Relaxed structures: Nb2CAs

One point defect at a time was put into Nb2CAs: As-on-C antisite; As vacancy; Nb vacancy. The perfect cell has 32 atoms. Its lattice was held, and the atoms relaxed.

Nb2CAs (P63/mmc), relaxed in r2SCAN+rVV10:
{"group": "P6_3/mmc", "cell": {"a": 3.336, "c": 11.854}, "sites": [["As", "2d", "1/3", "2/3", 0.75], ["C", "2a", 0, 0, 0], ["Nb", "4f", "1/3", "2/3", 0.0945]]}

A neutral As-on-C antisite in Nb2CAs (P63/mmc), 32-atom cell, relaxed in r2SCAN:
{"group": "P-3m1", "cell": {"a": 6.69, "c": 11.871}, "sites": [["As", "1b", 0, 0, 0.5], ["As", "2d", "1/3", "2/3", 0.239], ["As", "6i", 0.1667, 0.3333, 0.7509], ["C", "1a", 0, 0, 0], ["C", "3e", 0, 0.5, 0], ["C", "3f", 0, 0.5, 0.5], ["Nb", "2d", "1/3", "2/3", 0.5998], ["Nb", "2d", "1/3", "2/3", 0.9066], ["Nb", "6i", 0.1647, 0.3295, 0.093], ["Nb", "6i", 0.1854, 0.3708, 0.3984]]}

A neutral As-on-C antisite in Nb2CAs (P63/mmc), 32-atom cell, relaxed in PBEsol:
{"group": "P-3m1", "cell": {"a": 6.603, "c": 11.89}, "sites": [["As", "1b", 0, 0, 0.5], ["As", "2d", "1/3", "2/3", 0.239], ["As", "6i", 0.1665, 0.333, 0.7509], ["C", "1a", 0, 0, 0], ["C", "3e", 0, 0.5, 0], ["C", "3f", 0, 0.5, 0.5], ["Nb", "2d", "1/3", "2/3", 0.5995], ["Nb", "2d", "1/3", "2/3", 0.9063], ["Nb", "6i", 0.1648, 0.3296, 0.0933], ["Nb", "6i", 0.1849, 0.3697, 0.3982]]}

A neutral As-on-C antisite in Nb2CAs (P63/mmc), 32-atom cell, relaxed in r2SCAN+rVV10:
{"group": "P-3m1", "cell": {"a": 6.673, "c": 11.854}, "sites": [["As", "1b", 0, 0, 0.5], ["As", "2d", "1/3", "2/3", 0.2389], ["As", "6i", 0.1666, 0.3333, 0.7508], ["C", "1a", 0, 0, 0], ["C", "3e", 0, 0.5, 0], ["C", "3f", 0, 0.5, 0.5], ["Nb", "2d", "1/3", "2/3", 0.5998], ["Nb", "2d", "1/3", "2/3", 0.9064], ["Nb", "6i", 0.1647, 0.3294, 0.0932], ["Nb", "6i", 0.1852, 0.3704, 0.3982]]}

A neutral As vacancy in Nb2CAs (P63/mmc), 32-atom cell, relaxed in r2SCAN:
{"group": "P-6m2", "cell": {"a": 6.69, "c": 11.871}, "sites": [["As", "1d", "1/3", "2/3", 0.5], ["As", "3j", 0.5005, 0.001, 0], ["As", "3k", 0.3327, 0.1664, 0.5], ["C", "2i", "2/3", "1/3", 0.2474], ["C", "6n", 0.165, 0.3299, 0.2485], ["Nb", "2g", 0, 0, 0.3425], ["Nb", "2h", "1/3", "2/3", 0.1562], ["Nb", "6n", 0.0001, 0.5, 0.3455], ["Nb", "6n", 0.3403, 0.1702, 0.1556]]}

A neutral As vacancy in Nb2CAs (P63/mmc), 32-atom cell, relaxed in PBEsol:
{"group": "P-6m2", "cell": {"a": 6.603, "c": 11.89}, "sites": [["As", "1d", "1/3", "2/3", 0.5], ["As", "3j", 0.5009, 0.0019, 0], ["As", "3k", 0.3334, 0.1667, 0.5], ["C", "2i", "2/3", "1/3", 0.2469], ["C", "6n", 0.1651, 0.3303, 0.2487], ["Nb", "2g", 0, 0, 0.3431], ["Nb", "2h", "1/3", "2/3", 0.1556], ["Nb", "6n", 0.3387, 0.1694, 0.1548], ["Nb", "6n", 0.5001, 0.0003, 0.3453]]}

A neutral As vacancy in Nb2CAs (P63/mmc), 32-atom cell, relaxed in r2SCAN+rVV10:
{"group": "P-6m2", "cell": {"a": 6.673, "c": 11.854}, "sites": [["As", "1d", "1/3", "2/3", 0.5], ["As", "3j", 0.5004, 0.0009, 0], ["As", "3k", 0.3329, 0.1665, 0.5], ["C", "2i", "2/3", "1/3", 0.2471], ["C", "6n", 0.1649, 0.3299, 0.2485], ["Nb", "2g", 0, 0, 0.3428], ["Nb", "2h", "1/3", "2/3", 0.156], ["Nb", "6n", 0.3396, 0.1698, 0.1551], ["Nb", "6n", 0.5, 0.0001, 0.3455]]}

A neutral Nb vacancy in Nb2CAs (P63/mmc), 32-atom cell, relaxed in r2SCAN+rVV10:
{"group": "P3m1", "cell": {"a": 6.673, "c": 11.854}, "sites": [["As", "1a", 0, 0, 0.749], ["As", "1c", "2/3", "1/3", 0.2501], ["As", "3d", 0.0023, 0.5012, 0.7492], ["As", "3d", 0.1628, 0.3255, 0.251], ["C", "1b", "1/3", "2/3", 0.4975], ["C", "1b", "1/3", "2/3", 0.9998], ["C", "3d", 0.3319, 0.166, 0.001], ["C", "3d", 0.3321, 0.166, 0.4984], ["Nb", "1a", 0, 0, 0.097], ["Nb", "1c", "2/3", "1/3", 0.6007], ["Nb", "1c", "2/3", "1/3", 0.9057], ["Nb", "3d", 0.0062, 0.5031, 0.0965], ["Nb", "3d", 0.1601, 0.3202, 0.5903], ["Nb", "3d", 0.1681, 0.3362, 0.904], ["Nb", "3d", 0.5038, 0.0076, 0.4078]]}
